Relaxed structures: Cd2HgSe3

In Cd2HgSe3, one Cd atom in 8 (site 1 of 2) was replaced by Al, In or Au. All runs used one cell of 24 atoms, in which the atoms and the lattice relaxed.

Cd2HgSe3 (R3), relaxed in r2SCAN+D3(BJ)-ATM:
{"group": "R3", "cell": {"a": 7.503, "c": 21.219}, "sites": [["Cd", "3a", 0, 0, 0.4995], ["Cd", "9b", 0.0003, 0.3327, 0.3337], ["Hg", "3a", 0, 0, 0.1659], ["Hg", "3a", 0, 0, 0.8334], ["Se", "3a", 0, 0, 0.0402], ["Se", "3a", 0, 0, 0.3748], ["Se", "3a", 0, 0, 0.7075], ["Se", "9b", 0.0023, 0.3352, 0.2087]]}

Cd2HgSe3 (R3), relaxed in HISS:
{"group": "R3", "cell": {"a": 7.493, "c": 21.191}, "sites": [["Cd", "3a", 0, 0, 0.4996], ["Cd", "9b", 0.0006, 0.3338, 0.0003], ["Hg", "3a", 0, 0, 0.1664], ["Hg", "3a", 0, 0, 0.8331], ["Se", "3a", 0, 0, 0.0409], ["Se", "3a", 0, 0, 0.3748], ["Se", "3a", 0, 0, 0.7077], ["Se", "9b", 0.001, 0.3343, 0.2084]]}

Al substituting for Cd (site 1 of 2) in Cd2HgSe3 (R3), 1 in 8, relaxed in r2SCAN:
24
Lattice="-3.7704 6.5347 0.0012 3.7757 6.5377 -0.0061 -3.7584 2.1826 -14.09" pbc="T T T"
Al -5.002 4.375 -14.063
Cd -5.02 8.696 -14.071
Se -1.242 10.915 -11.647
Se -1.279 6.529 -11.469
Se -4.994 8.696 -11.428
Cd -3.767 6.509 -10.597
Hg 0.01 8.7 -10.627
Hg -3.767 10.908 -10.556
Se -3.759 6.499 -7.935
Se -0.02 8.739 -7.938
Se -3.726 10.915 -7.876
Cd -5.026 8.706 -7.169
Cd -1.247 6.558 -7.034
Cd -1.224 10.895 -6.957
Se -1.294 2.173 -4.488
Se -1.23 6.586 -4.338
Se -1.214 10.87 -4.28
Hg -0.024 4.325 -3.648
Hg -3.774 6.595 -3.575
Cd 0.072 8.71 -3.468
Se -0.114 4.18 -0.818
Se -3.873 6.72 -0.771
Se 0.207 8.71 -0.764
Cd 2.491 4.372 -0.022

Al substituting for Cd (site 1 of 2) in Cd2HgSe3 (R3), 1 in 8, relaxed in PBEsol:
24
Lattice="-3.7409 6.4828 0.0006 3.7455 6.4854 -0.0036 -3.7345 2.1634 -13.9636" pbc="T T T"
Al -4.968 4.336 -13.94
Cd -4.985 8.629 -13.941
Se -1.239 10.824 -11.514
Se -1.271 6.479 -11.355
Se -4.962 8.626 -11.319
Cd -3.741 6.46 -10.498
Hg 0.004 8.635 -10.528
Hg -3.742 10.82 -10.476
Se -3.732 6.447 -7.859
Se -0.021 8.666 -7.865
Se -3.701 10.825 -7.818
Cd -4.988 8.637 -7.101
Cd -1.239 6.499 -6.973
Cd -1.223 10.805 -6.899
Se -1.281 2.158 -4.442
Se -1.226 6.525 -4.302
Se -1.214 10.786 -4.246
Hg -0.027 4.291 -3.591
Hg -3.748 6.538 -3.54
Cd 0.063 8.64 -3.449
Se -0.099 4.166 -0.817
Se -3.83 6.648 -0.779
Se 0.185 8.641 -0.767
Cd 2.477 4.335 -0.014

Al substituting for Cd (site 1 of 2) in Cd2HgSe3 (R3), 1 in 8, relaxed in r2SCAN+D3(BJ)-ATM:
24
Lattice="-3.7527 6.5032 0.0014 3.759 6.5068 -0.0053 -3.742 2.1708 -14.0373" pbc="T T T"
Al -4.98 4.353 -14.011
Cd -4.996 8.654 -14.021
Se -1.239 10.861 -11.604
Se -1.272 6.495 -11.435
Se -4.972 8.655 -11.388
Cd -3.75 6.476 -10.557
Hg 0.005 8.657 -10.582
Hg -3.749 10.857 -10.506
Se -3.739 6.463 -7.908
Se -0.021 8.698 -7.908
Se -3.704 10.864 -7.842
Cd -5.001 8.661 -7.149
Cd -1.242 6.527 -7.002
Cd -1.215 10.843 -6.918
Se -1.29 2.161 -4.48
Se -1.225 6.554 -4.321
Se -1.208 10.82 -4.256
Hg -0.028 4.3 -3.628
Hg -3.756 6.568 -3.552
Cd 0.073 8.668 -3.454
Se -0.113 4.162 -0.819
Se -3.852 6.686 -0.769
Se 0.205 8.667 -0.764
Cd 2.48 4.35 -0.032

Al substituting for Cd (site 1 of 2) in Cd2HgSe3 (R3), 1 in 8, relaxed in HSE06:
24
Lattice="-3.7662 6.5262 0.002 3.7696 6.5282 -0.0038 -3.7564 2.1767 -14.1902" pbc="T T T"
Al -5.003 4.361 -14.166
Cd -1.26 6.539 -14.187
Cd -5.018 8.69 -14.154
Se -1.252 10.885 -11.747
Se -1.264 6.521 -11.551
Se -5.004 8.692 -11.518
Cd -3.766 6.501 -10.677
Hg 0.002 8.69 -10.652
Hg -3.769 10.887 -10.613
Se -3.756 6.493 -8.011
Se -0.017 8.724 -7.987
Se -3.726 10.897 -7.95
Cd -5.013 8.691 -7.196
Cd -1.253 6.541 -7.079
Cd -1.227 10.886 -7.013
Se -1.277 2.172 -4.516
Se -1.235 6.559 -4.381
Se -1.224 10.864 -4.333
Hg -0.023 4.318 -3.634
Hg -3.77 6.58 -3.587
Cd 0.064 8.698 -3.519
Se -0.109 4.178 -0.818
Se -3.867 6.708 -0.788
Se 0.204 8.699 -0.792

In substituting for Cd (site 1 of 2) in Cd2HgSe3 (R3), 1 in 8, relaxed in r2SCAN:
24
Lattice="-3.7998 6.5827 0.0003 3.8008 6.5833 -0.003 -3.7939 2.1971 -14.166" pbc="T T T"
In -5.038 4.408 -14.141
Cd -1.279 6.604 -14.149
Cd -5.062 8.762 -14.14
Se -1.298 6.578 -11.497
Se -5.038 8.753 -11.489
Se -1.261 10.988 -11.503
Hg 0.026 8.74 -10.655
Cd -3.791 6.589 -10.604
Hg -3.841 10.978 -10.599
Se -0.004 8.785 -7.956
Se -3.796 6.575 -7.942
Se -3.788 10.978 -7.907
Cd -1.261 6.599 -7.092
Cd -5.075 8.773 -7.126
Cd -1.25 10.968 -7.076
Se -1.303 2.189 -4.439
Se -1.245 6.627 -4.403
Se -1.233 10.942 -4.393
Hg -0.003 4.382 -3.712
Hg -3.797 6.598 -3.655
Cd 0.022 8.778 -3.533
Se -0.016 4.367 -0.889
Se -3.815 6.616 -0.847
Se 0.033 8.781 -0.828

In substituting for Cd (site 1 of 2) in Cd2HgSe3 (R3), 1 in 8, relaxed in PBEsol:
24
Lattice="-3.7674 6.5255 -0.0001 3.7678 6.5258 -0.0023 -3.7633 2.1776 -14.0498" pbc="T T T"
In -5 4.368 -14.028
Cd -1.266 6.542 -14.028
Cd -5.019 8.689 -14.021
Se -1.283 6.522 -11.399
Se -5.001 8.68 -11.392
Se -1.253 10.889 -11.393
Hg 0.022 8.668 -10.56
Cd -3.759 6.534 -10.52
Hg -3.804 10.881 -10.518
Se -3.764 6.519 -7.879
Se -0.004 8.707 -7.889
Se -3.758 10.882 -7.851
Cd -5.029 8.697 -7.064
Cd -1.252 6.538 -7.033
Cd -1.243 10.873 -7.019
Se -1.287 2.171 -4.402
Se -1.24 6.561 -4.37
Se -1.229 10.852 -4.361
Hg -0.004 4.344 -3.656
Hg -3.767 6.54 -3.611
Cd 0.017 8.702 -3.518
Se -0.007 4.343 -0.888
Se -3.774 6.544 -0.853
Se 0.018 8.703 -0.836

In substituting for Cd (site 1 of 2) in Cd2HgSe3 (R3), 1 in 8, relaxed in r2SCAN+D3(BJ)-ATM:
24
Lattice="-3.7834 6.5545 0.0005 3.7859 6.556 -0.0027 -3.7782 2.1868 -14.1017" pbc="T T T"
In -5.016 4.39 -14.076
Cd -1.274 6.576 -14.088
Cd -5.039 8.723 -14.078
Se -1.294 6.548 -11.447
Se -5.015 8.715 -11.437
Se -1.256 10.941 -11.448
Cd -3.775 6.56 -10.554
Hg 0.027 8.702 -10.609
Hg -3.823 10.931 -10.548
Se -3.779 6.546 -7.903
Se -0.004 8.747 -7.922
Se -3.771 10.931 -7.868
Cd -1.255 6.572 -7.058
Cd -5.054 8.735 -7.094
Cd -1.243 10.92 -7.041
Se -1.299 2.179 -4.42
Se -1.24 6.601 -4.382
Se -1.226 10.896 -4.371
Hg -0.003 4.363 -3.697
Hg -3.781 6.57 -3.634
Cd 0.023 8.742 -3.514
Se -0.015 4.35 -0.891
Se -3.797 6.587 -0.846
Se 0.033 8.743 -0.823

In substituting for Cd (site 1 of 2) in Cd2HgSe3 (R3), 1 in 8, relaxed in HSE06:
24
Lattice="-3.795 6.5731 0.0001 3.7948 6.573 -0.0036 -3.7879 2.1948 -14.2616" pbc="T T T"
In -5.038 4.397 -14.236
Cd -1.267 6.588 -14.237
Cd -5.054 8.76 -14.229
Se -1.28 6.57 -11.584
Se -5.044 8.753 -11.576
Se -1.266 10.96 -11.603
Cd -3.785 6.583 -10.686
Hg 0.023 8.728 -10.681
Hg -3.835 10.96 -10.65
Se -3.79 6.567 -8.019
Se -0.003 8.771 -8.005
Se -3.783 10.962 -7.977
Cd -5.058 8.758 -7.165
Cd -1.266 6.584 -7.133
Cd -1.25 10.96 -7.122
Se -1.284 2.189 -4.479
Se -1.251 6.6 -4.446
Se -1.243 10.94 -4.438
Hg -0.002 4.376 -3.682
Hg -3.793 6.589 -3.65
Cd 0.02 8.766 -3.587
Se -0.018 4.356 -0.889
Se -3.812 6.61 -0.865
Se 0.039 8.766 -0.863

Au substituting for Cd (site 1 of 2) in Cd2HgSe3 (R3), 1 in 8, spin-polarized, relaxed in r2SCAN:
24
Lattice="-3.7312 6.5066 -0.025 3.7356 6.5092 0.0108 -3.8008 2.1836 -14.2406" pbc="T T T"
Au -1.403 10.862 -14.227
Se -1.223 10.868 -11.652
Se -1.253 6.516 -11.593
Se -4.982 8.675 -11.611
Cd -3.747 6.507 -10.698
Hg -0.035 8.718 -10.658
Hg -3.712 10.848 -10.712
Se -3.765 6.504 -8.041
Se -0.031 8.679 -7.982
Se -3.757 10.848 -8.028
Cd -4.991 8.675 -7.15
Cd -1.282 6.501 -7.124
Cd -1.273 10.859 -7.116
Se -1.262 2.177 -4.468
Se -1.265 6.511 -4.463
Se -1.26 10.857 -4.458
Cd -0.024 8.682 -3.583
Hg -0.03 4.342 -3.476
Hg -3.762 6.525 -3.497
Se 0.014 8.679 -0.931
Se -0.079 4.286 -0.827
Se -3.81 6.565 -0.846
Cd 2.463 4.326 -0.018
Cd -1.268 6.533 -0.036

Au substituting for Cd (site 1 of 2) in Cd2HgSe3 (R3), 1 in 8, spin-polarized, relaxed in PBEsol:
24
Lattice="-3.7044 6.4369 -0.0107 3.7069 6.4384 0.0078 -3.7404 2.1483 -14.1362" pbc="T T T"
Au -1.311 10.735 -14.124
Se -1.228 10.747 -11.572
Se -1.249 6.439 -11.509
Se -4.945 8.577 -11.517
Cd -3.723 6.427 -10.606
Hg -0.033 8.619 -10.589
Hg -3.685 10.728 -10.608
Se -3.724 6.433 -7.97
Se -3.72 10.726 -7.951
Se -0.016 8.581 -7.934
Cd -1.259 6.432 -7.065
Cd -4.949 8.576 -7.072
Cd -1.249 10.733 -7.059
Se -1.244 2.144 -4.427
Se -1.24 6.442 -4.425
Se -1.237 10.725 -4.421
Hg -0.012 4.292 -3.468
Hg -3.714 6.436 -3.474
Cd -0.008 8.582 -3.522
Se 0.046 8.584 -0.893
Se -0.057 4.233 -0.836
Se -3.763 6.5 -0.843
Cd -1.246 6.453 -0.025
Cd -1.244 10.719 -0.028

Au substituting for Cd (site 1 of 2) in Cd2HgSe3 (R3), 1 in 8, spin-polarized, relaxed in r2SCAN+D3(BJ)-ATM:
24
Lattice="-3.713 6.481 -0.0267 3.7162 6.4829 0.014 -3.7915 2.1736 -14.1907" pbc="T T T"
Au -1.427 10.82 -14.165
Se -1.245 6.489 -11.555
Se -4.957 8.642 -11.575
Se -1.214 10.824 -11.607
Cd -3.728 6.485 -10.663
Hg -3.695 10.805 -10.675
Hg -0.035 8.679 -10.613
Se -3.752 6.478 -8.018
Se -3.745 10.805 -8.004
Se -0.038 8.643 -7.949
Cd -1.283 6.473 -7.096
Cd -4.97 8.64 -7.126
Cd -1.274 10.817 -7.089
Se -1.253 2.167 -4.454
Se -1.261 6.48 -4.447
Se -1.258 10.816 -4.443
Cd -0.028 8.646 -3.579
Hg -0.033 4.322 -3.454
Hg -3.746 6.498 -3.477
Se 0.004 8.643 -0.937
Se -0.085 4.267 -0.817
Se -3.8 6.542 -0.84
Cd 2.448 4.306 -0.019
Cd -1.269 6.507 -0.038
